Relaxed structures: RbKPb2As2

In RbKPb2As2, every As atom was replaced by P, Sb or Bi. Each began in the structure of RbKPb2As2, and the atoms and the lattice relaxed within its symmetry.

RbKPb2As2 (P3m1), relaxed in PBEsol:
{"group": "P3m1", "cell": {"a": 4.284, "c": 12.664}, "sites": [["As", "1a", 0, 0, 0.3365], ["As", "1b", "1/3", "2/3", 0.8234], ["K", "1b", "1/3", "2/3", 0.5001], ["Pb", "1c", "2/3", "1/3", 0.2298], ["Pb", "1c", "2/3", "1/3", 0.7171], ["Rb", "1a", 0, 0, 0.9994]]}

RbKPb2As2 (P3m1), relaxed in r2SCAN+SOC:
{"group": "P3m1", "cell": {"a": 4.319, "c": 12.731}, "sites": [["As", "1a", 0, 0, 0.3356], ["As", "1b", "1/3", "2/3", 0.8212], ["K", "1b", "1/3", "2/3", 0.5019], ["Pb", "1c", "2/3", "1/3", 0.2302], ["Pb", "1c", "2/3", "1/3", 0.7161], ["Rb", "1a", 0, 0, 0.0012]]}

RbKPb2P2 (P3m1), relaxed in PBEsol:
{"group": "P3m1", "cell": {"a": 4.149, "c": 12.689}, "sites": [["K", "1b", "1/3", "2/3", 0.4966], ["P", "1a", 0, 0, 0.3362], ["P", "1b", "1/3", "2/3", 0.8236], ["Pb", "1c", "2/3", "1/3", 0.233], ["Pb", "1c", "2/3", "1/3", 0.7207], ["Rb", "1a", 0, 0, 0.9961]]}

RbKPb2P2 (P3m1), relaxed in r2SCAN:
{"group": "P3m1", "cell": {"a": 4.188, "c": 12.813}, "sites": [["K", "1b", "1/3", "2/3", 0.4975], ["P", "1a", 0, 0, 0.3359], ["P", "1b", "1/3", "2/3", 0.8218], ["Pb", "1c", "2/3", "1/3", 0.2339], ["Pb", "1c", "2/3", "1/3", 0.7203], ["Rb", "1a", 0, 0, 0.9968]]}

RbKPb2P2 (P3m1), relaxed in r2SCAN+SOC:
{"group": "P3m1", "cell": {"a": 4.181, "c": 12.765}, "sites": [["K", "1b", "1/3", "2/3", 0.4987], ["P", "1a", 0, 0, 0.3353], ["P", "1b", "1/3", "2/3", 0.8213], ["Pb", "1c", "2/3", "1/3", 0.2332], ["Pb", "1c", "2/3", "1/3", 0.7196], ["Rb", "1a", 0, 0, 0.9981]]}

RbKPb2Sb2 (P3m1), relaxed in PBEsol:
{"group": "P3m1", "cell": {"a": 4.546, "c": 12.866}, "sites": [["K", "1b", "1/3", "2/3", 0.5094], ["Pb", "1c", "2/3", "1/3", 0.2227], ["Pb", "1c", "2/3", "1/3", 0.7099], ["Rb", "1a", 0, 0, 0.0085], ["Sb", "1a", 0, 0, 0.3344], ["Sb", "1b", "1/3", "2/3", 0.8213]]}

RbKPb2Sb2 (P3m1), relaxed in r2SCAN:
{"group": "P3m1", "cell": {"a": 4.594, "c": 12.996}, "sites": [["K", "1b", "1/3", "2/3", 0.5099], ["Pb", "1c", "2/3", "1/3", 0.2237], ["Pb", "1c", "2/3", "1/3", 0.7097], ["Rb", "1a", 0, 0, 0.0091], ["Sb", "1a", 0, 0, 0.334], ["Sb", "1b", "1/3", "2/3", 0.8198]]}

RbKPb2Sb2 (P3m1), relaxed in r2SCAN+SOC:
{"group": "P3m1", "cell": {"a": 4.594, "c": 12.95}, "sites": [["K", "1b", "1/3", "2/3", 0.5111], ["Pb", "1c", "2/3", "1/3", 0.2231], ["Pb", "1c", "2/3", "1/3", 0.7091], ["Rb", "1a", 0, 0, 0.0104], ["Sb", "1a", 0, 0, 0.3334], ["Sb", "1b", "1/3", "2/3", 0.8192]]}

RbKPb2Bi2 (P3m1), relaxed in PBEsol:
{"group": "P3m1", "cell": {"a": 4.647, "c": 12.887}, "sites": [["Bi", "1a", 0, 0, 0.3346], ["Bi", "1b", "1/3", "2/3", 0.8213], ["K", "1b", "1/3", "2/3", 0.5123], ["Pb", "1c", "2/3", "1/3", 0.2198], ["Pb", "1c", "2/3", "1/3", 0.7067], ["Rb", "1a", 0, 0, 0.0114]]}

RbKPb2Bi2 (P3m1), relaxed in r2SCAN:
{"group": "P3m1", "cell": {"a": 4.694, "c": 13.017}, "sites": [["Bi", "1a", 0, 0, 0.3344], ["Bi", "1b", "1/3", "2/3", 0.8201], ["K", "1b", "1/3", "2/3", 0.5125], ["Pb", "1c", "2/3", "1/3", 0.2208], ["Pb", "1c", "2/3", "1/3", 0.7067], ["Rb", "1a", 0, 0, 0.0117]]}

RbKPb2Bi2 (P3m1), relaxed in r2SCAN+SOC:
{"group": "P3m1", "cell": {"a": 4.749, "c": 12.82}, "sites": [["Bi", "1a", 0, 0, 0.3341], ["Bi", "1b", "1/3", "2/3", 0.8194], ["K", "1b", "1/3", "2/3", 0.5125], ["Pb", "1c", "2/3", "1/3", 0.2214], ["Pb", "1c", "2/3", "1/3", 0.7068], ["Rb", "1a", 0, 0, 0.012]]}

RbKPb2P2 (P3m1), held on the lattice of RbKPb2As2, relaxed in HSE06:
{"group": "P3m1", "cell": {"a": 4.308, "c": 12.957}, "sites": [["K", "1b", "1/3", "2/3", 0.4937], ["P", "1a", 0, 0, 0.3352], ["P", "1b", "1/3", "2/3", 0.822], ["Pb", "1c", "2/3", "1/3", 0.2376], ["Pb", "1c", "2/3", "1/3", 0.7248], ["Rb", "1a", 0, 0, 0.9929]]}

RbKPb2P2 (P3m1), held on the lattice of RbKPb2As2, relaxed in PBEsol:
{"group": "P3m1", "cell": {"a": 4.284, "c": 12.664}, "sites": [["K", "1b", "1/3", "2/3", 0.4947], ["P", "1a", 0, 0, 0.336], ["P", "1b", "1/3", "2/3", 0.823], ["Pb", "1c", "2/3", "1/3", 0.2355], ["Pb", "1c", "2/3", "1/3", 0.723], ["Rb", "1a", 0, 0, 0.994]]}

RbKPb2P2 (P3m1), held on the lattice of RbKPb2As2, relaxed in r2SCAN:
{"group": "P3m1", "cell": {"a": 4.322, "c": 12.784}, "sites": [["K", "1b", "1/3", "2/3", 0.4957], ["P", "1a", 0, 0, 0.3358], ["P", "1b", "1/3", "2/3", 0.8213], ["Pb", "1c", "2/3", "1/3", 0.2363], ["Pb", "1c", "2/3", "1/3", 0.7223], ["Rb", "1a", 0, 0, 0.9947]]}

RbKPb2P2 (P3m1), held on the lattice of RbKPb2As2, relaxed in r2SCAN+SOC:
{"group": "P3m1", "cell": {"a": 4.319, "c": 12.732}, "sites": [["K", "1b", "1/3", "2/3", 0.4971], ["P", "1a", 0, 0, 0.3351], ["P", "1b", "1/3", "2/3", 0.8207], ["Pb", "1c", "2/3", "1/3", 0.2355], ["Pb", "1c", "2/3", "1/3", 0.7216], ["Rb", "1a", 0, 0, 0.9961]]}
